Relaxed structures: Fe2B

One point defect at a time was put into Fe2B: B vacancy; Fe vacancy. The perfect cell has 24 atoms. Its lattice was held, and the atoms relaxed.

A neutral B vacancy in Fe2B (I4/mcm), 24-atom cell, spin-polarized, relaxed in r2SCAN (VASP):
{"group": "I422", "cell": {"a": 7.2, "c": 8.472}, "sites": [["B", "2b", 0, 0, 0.5], ["B", "4c", 0, 0.5, 0], ["B", "4d", 0, 0.5, 0.25], ["B", "4e", 0, 0, 0.2605], ["Fe", "16k", 0.0802, 0.2433, 0.1258], ["Fe", "16k", 0.084, 0.2509, 0.6231]]}

A neutral Fe vacancy in Fe2B (I4/mcm), 24-atom cell, spin-polarized, relaxed in r2SCAN (VASP):
{"group": "Imm2", "cell": {"a": 7.2, "b": 8.472, "c": 7.2}, "sites": [["B", "8e", 0.2493, 0.1207, 0.2479], ["B", "8e", 0.2498, 0.3744, 0.2515], ["Fe", "2a", 0, 0, 0.3353], ["Fe", "2a", 0, 0, 0.6715], ["Fe", "2b", 0, 0.5, 0.349], ["Fe", "4c", 0.1651, 0, 0.9989], ["Fe", "4c", 0.1669, 0.5, 0.9994], ["Fe", "4d", 0, 0.252, 0.1662], ["Fe", "4d", 0, 0.2619, 0.8246], ["Fe", "8e", 0.1668, 0.2504, 0.5008]]}
